Relaxed structures: In4AsSb3

In In4AsSb3, a fraction x of the In atoms was replaced by Al. Every composition used one cell of 8 atoms with 4 of these sites, and the atoms and the lattice relaxed.

AlIn3AsSb3 (R3m), relaxed in PBEsol:
{"group": "R3m", "cell": {"a": 8.941, "c": 10.908}, "sites": [["Al", "3a", 0, 0, 0.2376], ["As", "3a", 0, 0, 0.0067], ["In", "9b", 0.1714, 0.3427, 0.5878], ["Sb", "9b", 0.0136, 0.5068, 0.9975]]}

Al2In2AsSb3 (Cmm2), relaxed in PBEsol:
{"group": "Cmm2", "cell": {"a": 8.775, "b": 8.807, "c": 6.218}, "sites": [["Al", "4d", 0.2381, 0, 0.2408], ["As", "2a", 0, 0, 0.0147], ["In", "4e", 0, 0.2438, 0.7592], ["Sb", "2b", 0, 0.5, 0.0211], ["Sb", "4c", 0.25, 0.25, 0.482]]}

Al3InAsSb3 (R3m), relaxed in PBEsol:
{"group": "R3m", "cell": {"a": 8.655, "c": 10.626}, "sites": [["Al", "9b", 0.1736, 0.3473, 0.5859], ["As", "3a", 0, 0, 0.9921], ["In", "3a", 0, 0, 0.2426], ["Sb", "9b", 0.1728, 0.3457, 0.3359]]}
